Relaxed structures: CuGaO2

One point defect at a time was put into strained CuGaO2: Cu vacancy; Ga vacancy. The perfect cell has 32 atoms. Its lattice was held, and the atoms relaxed.

CuGaO2 (P63/mmc), under -1% of biaxial strain in the (0001) plane, relaxed in PBE (Quantum ESPRESSO):
{"group": "P6_3/mmc", "cell": {"a": 2.991, "c": 11.593}, "sites": [["Cu", "2d", "1/3", "2/3", 0.75], ["Ga", "2a", 0, 0, 0], ["O", "4f", "1/3", "2/3", 0.5886]]}

A neutral Cu vacancy in CuGaO2 (P63/mmc), under -1% of biaxial strain in the (0001) plane, 32-atom cell, relaxed in PBE (Quantum ESPRESSO):
{"group": "P-6m2", "cell": {"a": 5.983, "c": 11.593}, "sites": [["Cu", "1c", "1/3", "2/3", 0], ["Cu", "3j", 0.342, 0.171, 0], ["Cu", "3k", 0.502, 0.004, 0.5], ["Ga", "2i", "2/3", "1/3", 0.249], ["Ga", "6n", 0.1638, 0.3276, 0.2529], ["O", "2g", 0, 0, 0.3342], ["O", "2h", "1/3", "2/3", 0.1625], ["O", "6n", 0.3381, 0.1691, 0.1594], ["O", "6n", 0.5009, 0.0017, 0.3399]]}

A neutral Ga vacancy in CuGaO2 (P63/mmc), under -1% of biaxial strain in the (0001) plane, 32-atom cell, relaxed in PBE (Quantum ESPRESSO):
{"group": "P-3m1", "cell": {"a": 5.983, "c": 11.593}, "sites": [["Cu", "2d", "1/3", "2/3", 0.7501], ["Cu", "6i", 0.18, 0.36, 0.2472], ["Ga", "1b", 0, 0, 0.5], ["Ga", "3e", 0, 0.5, 0], ["Ga", "3f", 0, 0.5, 0.5], ["O", "2d", "1/3", "2/3", 0.5885], ["O", "2d", "1/3", "2/3", 0.9074], ["O", "6i", 0.1668, 0.3335, 0.4104], ["O", "6i", 0.1774, 0.3547, 0.0928]]}
